Relaxed structures: Sn3PtS4Se2Te2

In Sn3PtS4Se2Te2, every Sn atom was replaced by Ti, Ge or Zr. Each began in the structure of Sn3PtS4Se2Te2, and the atoms and the lattice relaxed within its symmetry.

Sn3PtS4Se2Te2 (P1), relaxed in rVV10 (our DFT code):
12
Lattice="-3.3885 -1.9463 -5.7887 -6.8723 -1.9442 -0.059 0.0057 7.7501 0.0066" pbc="T T T"
Pt -3.944 -0.008 -4.81
Sn -3.88 3.87 -4.744
Se -6.267 -0.002 -3.791
Se -6.46 3.867 -3.663
S -3.247 1.809 -3.215
S -3.254 5.921 -3.163
Sn -5.587 1.929 -1.928
Sn -5.603 5.809 -1.934
Te -1.479 0.125 -0.791
Te -1.447 3.747 -0.819
S -4.917 3.875 -0.225
S -5.182 -0.018 -0.112

Sn3PtS4Se2Te2 (P1), relaxed in LDA (VASP):
12
Lattice="-3.2852 -1.8873 -5.6157 -6.6745 -1.8864 -0.05 0.0033 7.5276 0.0035" pbc="T T T"
Pt -3.822 -0.006 -4.66
Sn -3.766 3.762 -4.605
Se -6.091 0.005 -3.681
Se -6.285 3.754 -3.562
S -3.136 1.751 -3.116
S -3.149 5.766 -3.07
Sn -5.418 1.876 -1.862
Sn -5.447 5.644 -1.874
Te -1.457 0.123 -0.777
Te -1.419 3.637 -0.809
S -4.759 3.769 -0.201
S -5.028 -0.018 -0.089

Sn3PtS4Se2Te2 (P1), relaxed in BEEF-vdW (VASP) (doubtful: it relaxed to a cell whose proportions differ from the given one's by over 8%):
12
Lattice="-3.9456 -1.9248 -6.0674 -7.4153 -1.9239 -0.4049 0.0055 7.6727 0.0048" pbc="T T T"
Pt -4.493 -0.006 -5.096
Sn -4.428 3.831 -5.032
Se -6.812 -0.004 -4.11
Se -7.009 3.832 -3.981
S -3.819 1.802 -3.491
S -3.817 5.855 -3.472
Sn -6.139 1.91 -2.255
Sn -6.14 5.751 -2.253
Te -1.461 0.14 -0.806
Te -1.452 3.696 -0.812
S -5.476 3.83 -0.561
S -5.724 -0.009 -0.462

Sn3PtS4Se2Te2 (P1), relaxed in rev-vdW-DF2 (CP2K):
12
Lattice="-3.3719 -1.9345 -5.7742 -6.8387 -1.9321 -0.0589 -0.002 7.7289 0.0023" pbc="T T T"
Pt -3.926 -0.003 -4.791
Sn -3.865 3.865 -4.735
Se -6.238 0.006 -3.79
Se -6.431 3.86 -3.657
S -3.224 1.785 -3.222
S -3.24 5.945 -3.177
Sn -5.565 1.923 -1.925
Sn -5.591 5.807 -1.936
Te -1.482 0.122 -0.783
Te -1.45 3.736 -0.817
S -4.885 3.873 -0.226
S -5.168 -0.014 -0.091

Ti3PtS4Se2Te2 (P1), relaxed in BEEF-vdW (VASP):
12
Lattice="-4.0827 -1.786 -6.0004 -7.2345 -1.7553 -0.6758 -0.0159 7.0711 0.0321" pbc="T T T"
Pt -4.677 -0.148 -4.988
Ti -4.421 3.679 -5.004
Se -7.027 0.027 -4.031
Se -6.933 3.559 -4.037
S -3.895 1.737 -3.545
S -3.765 5.231 -3.322
Ti -5.956 5.326 -2.51
Ti -5.945 1.776 -2.416
Te -1.498 -0.01 -0.917
S -5.629 -0.004 -0.827
Te -1.447 3.511 -0.759
S -5.496 3.573 -0.817

Ti3PtS4Se2Te2 (P1), relaxed in r2SCAN+D3(BJ) (our DFT code):
12
Lattice="-3.7342 -1.7594 -5.7494 -6.8468 -1.7349 -0.4883 -0.0177 7.0019 0.0227" pbc="T T T"
Pt -4.312 -0.126 -4.751
Ti -4.082 3.639 -4.777
Se -6.634 0.022 -3.821
Se -6.552 3.528 -3.822
S -3.532 1.729 -3.321
S -3.426 5.198 -3.115
Ti -5.605 5.277 -2.294
Ti -5.592 1.763 -2.24
Te -1.483 -0.001 -0.888
Te -1.427 3.465 -0.755
S -5.251 0.007 -0.628
S -5.124 3.54 -0.629

Ti3PtS4Se2Te2 (P1), relaxed in HSE06+D3(BJ) (our DFT code):
12
Lattice="-3.5271 -1.7234 -5.5585 -6.5848 -1.7048 -0.3944 -0.0165 6.8785 0.0157" pbc="T T T"
Ti -3.868 3.602 -4.63
Pt -4.079 -0.122 -4.537
Se -6.417 0.011 -3.691
Se -6.328 3.474 -3.702
S -3.282 1.728 -3.156
S -3.196 5.082 -2.929
Ti -5.36 1.716 -2.178
Ti -5.379 5.175 -2.172
Te -1.485 0.015 -0.872
Te -1.401 3.399 -0.738
S -5.001 0.017 -0.527
S -4.871 3.471 -0.532

PtGe3S4Se2Te2 (P1), relaxed in BEEF-vdW (VASP):
12
Lattice="-3.9406 -1.8324 -5.9348 -7.1852 -1.8338 -0.5264 0.0122 7.2899 0.0059" pbc="T T T"
Pt -4.419 -0.009 -4.993
Ge -4.394 3.634 -4.93
Se -6.714 -0.009 -3.995
Se -6.823 3.636 -3.948
S -3.799 1.807 -3.416
S -3.796 5.454 -3.406
Ge -5.991 1.833 -2.302
Ge -5.988 5.437 -2.301
Te -1.396 0.056 -0.806
Te -1.387 3.595 -0.805
S -5.476 -0.013 -0.677
S -5.365 3.633 -0.689

PtGe3S4Se2Te2 (P1), relaxed in r2SCAN+D3(BJ) (our DFT code):
12
Lattice="-3.6113 -1.8018 -5.6973 -6.7962 -1.8028 -0.3633 0.0084 7.1802 0.0042" pbc="T T T"
Pt -4.086 -0.006 -4.771
Ge -4.071 3.582 -4.714
Se -6.342 -0.005 -3.772
Se -6.441 3.585 -3.737
S -3.469 1.784 -3.222
S -3.468 5.374 -3.207
Ge -5.628 1.809 -2.114
Ge -5.628 5.358 -2.115
Te -1.37 0.043 -0.792
Te -1.36 3.551 -0.794
S -5.112 -0.01 -0.513
S -5.009 3.583 -0.526

PtGe3S4Se2Te2 (P1), relaxed in HSE06+D3(BJ) (our DFT code):
12
Lattice="-3.4021 -1.7782 -5.5356 -6.5479 -1.7781 -0.2609 0.0045 7.0953 0.0034" pbc="T T T"
Pt -3.863 -0.003 -4.613
Ge -3.862 3.542 -4.565
Se -6.107 -0.003 -3.634
Se -6.206 3.543 -3.601
S -3.257 1.773 -3.086
S -3.262 5.306 -3.069
Ge -5.394 1.789 -1.991
Ge -5.401 5.297 -1.993
Te -1.357 0.043 -0.788
Te -1.345 3.511 -0.788
S -4.875 -0.006 -0.416
S -4.791 3.546 -0.417

Zr3PtS4Se2Te2 (P1), relaxed in LDA (VASP):
12
Lattice="-3.6075 -1.8043 -5.6992 -6.8569 -1.7748 -0.3308 -0.0286 7.1904 0.0228" pbc="T T T"
Zr -3.927 3.754 -4.723
Pt -4.247 -0.137 -4.627
Se -6.639 0.011 -3.832
Se -6.56 3.628 -3.77
S -3.361 1.729 -3.252
S -3.263 5.4 -2.972
Zr -5.552 -1.74 -2.198
Zr -5.558 1.798 -2.18
Te -1.557 0.065 -0.877
Te -1.475 3.501 -0.741
S -5.004 3.628 -0.473
S -5.337 0.015 -0.379

Zr3PtS4Se2Te2 (P1), relaxed in BEEF-vdW (VASP):
12
Lattice="-4.1067 -1.8789 -6.1325 -7.4571 -1.8444 -0.5767 -0.0238 7.4473 0.0324" pbc="T T T"
Pt -4.765 -0.086 -5.156
Zr -4.479 3.792 -5.055
Se -7.116 0.016 -4.162
Se -7.087 3.745 -4.068
S -3.943 1.765 -3.588
S -3.85 5.608 -3.432
Zr -6.12 1.866 -2.378
Zr -6.12 5.642 -2.418
Te -1.531 0.052 -0.904
Te -1.514 3.64 -0.824
S -5.838 0 -0.652
S -5.61 3.752 -0.698

Zr3PtS4Se2Te2 (P1), relaxed in r2SCAN+D3(BJ) (our DFT code):
12
Lattice="-3.7317 -1.8606 -5.8864 -7.0426 -1.8334 -0.3725 -0.0208 7.3952 0.0243" pbc="T T T"
Pt -4.364 -0.076 -4.929
Zr -4.117 3.767 -4.824
Se -6.679 0.014 -3.941
Se -6.675 3.719 -3.841
S -3.566 1.742 -3.393
S -3.482 5.593 -3.228
Zr -5.733 1.849 -2.167
Zr -5.744 5.599 -2.186
Te -1.522 0.06 -0.881
Te -1.489 3.602 -0.818
S -5.212 3.727 -0.496
S -5.424 0.004 -0.433

Zr3PtS4Se2Te2 (P1), relaxed in HSE06+D3(BJ) (our DFT code):
12
Lattice="-3.5316 -1.8226 -5.7141 -6.7764 -1.7921 -0.2922 -0.0257 7.2491 0.0259" pbc="T T T"
Pt -4.138 -0.107 -4.719
Zr -3.907 3.734 -4.697
Se -6.479 0.017 -3.823
Se -6.464 3.655 -3.736
S -3.328 1.722 -3.261
S -3.232 5.45 -3.029
Zr -5.494 -1.75 -2.124
Zr -5.497 1.821 -2.094
Te -1.537 0.065 -0.875
Te -1.474 3.514 -0.781
S -4.955 3.664 -0.413
S -5.176 0.012 -0.338

Zr3PtS4Se2Te2 (P1), relaxed in rev-vdW-DF2 (CP2K):
12
Lattice="-3.7437 -1.8565 -5.8939 -7.0461 -1.8128 -0.3901 -0.0371 7.3718 0.0368" pbc="T T T"
Pt -4.386 -0.128 -4.853
Zr -4.106 3.806 -4.86
Se -6.78 0.028 -3.952
Se -6.73 3.719 -3.868
S -3.545 1.751 -3.391
S -3.438 5.54 -3.157
Zr -5.713 -1.766 -2.283
Zr -5.732 1.861 -2.208
Te -1.566 0.045 -0.901
Te -1.515 3.597 -0.784
S -5.195 3.735 -0.514
S -5.448 0.01 -0.445

Ti3PtS4Se2Te2 (P1), held on the lattice of Sn3PtS4Se2Te2, relaxed in rVV10 (our DFT code) (doubtful: a control may not isolate what it is meant to, or may not be quite as described):
12
Lattice="-3.3962 -1.9457 -5.7935 -6.8787 -1.9438 -0.0642 0.0057 7.7487 0.0062" pbc="T T T"
S -8.545 2.261 -5.78
Pt -3.996 0.02 -4.87
Ti -3.803 4.041 -4.516
Se -6.38 -0.158 -3.868
Se -6.263 3.845 -3.495
S -3.359 1.911 -3.309
S -3.438 5.857 -3.027
Ti -5.547 1.555 -2.389
Ti -5.51 5.641 -1.706
Te -1.16 3.937 -0.861
Te -1.391 -0.005 -0.789
S -5.342 0.07 -0.433

Ti3PtS4Se2Te2 (P1), held on the lattice of Sn3PtS4Se2Te2, relaxed in BEEF-vdW (VASP) (doubtful: it relaxed to a cell whose proportions differ from the given one's by over 8%):
12
Lattice="-3.9452 -1.9245 -6.0677 -7.4143 -1.9234 -0.4049 0.005 7.6726 0.0046" pbc="T T T"
S -9.612 2.246 -6.37
Pt -4.556 0.018 -5.156
Ti -4.343 4.012 -4.8
Se -6.936 -0.156 -4.192
Se -6.805 3.811 -3.813
S -3.911 1.882 -3.6
S -3.989 5.818 -3.325
Ti -6.094 1.534 -2.715
Ti -6.041 5.586 -2.015
Te -1.15 3.896 -0.86
Te -1.377 -0.015 -0.801
S -5.897 0.076 -0.754

Ti3PtS4Se2Te2 (P1), held on the lattice of Sn3PtS4Se2Te2, relaxed in r2SCAN+D3(BJ) (our DFT code) (doubtful: a control may not isolate what it is meant to, or may not be quite as described):
12
Lattice="-3.5788 -1.8933 -5.8145 -6.9679 -1.8916 -0.229 0.0036 7.5489 0.0046" pbc="T T T"
Pt -4.172 0.017 -4.886
Ti -3.968 3.918 -4.619
Se -6.491 -0.122 -3.878
Se -6.408 3.766 -3.63
S -3.509 1.864 -3.355
S -3.573 5.729 -3.149
Ti -5.667 1.593 -2.411
Ti -5.632 5.509 -1.877
Te -1.373 0.016 -0.789
Te -1.219 3.813 -0.82
S -5.449 0.063 -0.526
S -5.25 3.977 -0.248

Ti3PtS4Se2Te2 (P1), held on the lattice of Sn3PtS4Se2Te2, relaxed in HSE06+D3(BJ) (our DFT code) (doubtful: this method may have relaxed the cell to another structure than the given one):
12
Lattice="-3.3477 -1.874 -5.6446 -6.6911 -1.8723 -0.115 0.0049 7.466 0.0056" pbc="T T T"
Pt -3.927 -0.019 -4.719
Ti -3.788 3.779 -4.517
Se -6.154 -0.016 -3.576
Se -6.174 3.745 -3.544
S -3.317 1.838 -3.196
S -3.288 5.611 -3.088
Ti -5.354 1.836 -1.959
Ti -5.357 5.543 -1.877
Te -1.345 0.016 -0.815
Te -1.312 3.723 -0.795
S -5.122 0.004 -0.353
S -5.026 3.736 -0.324
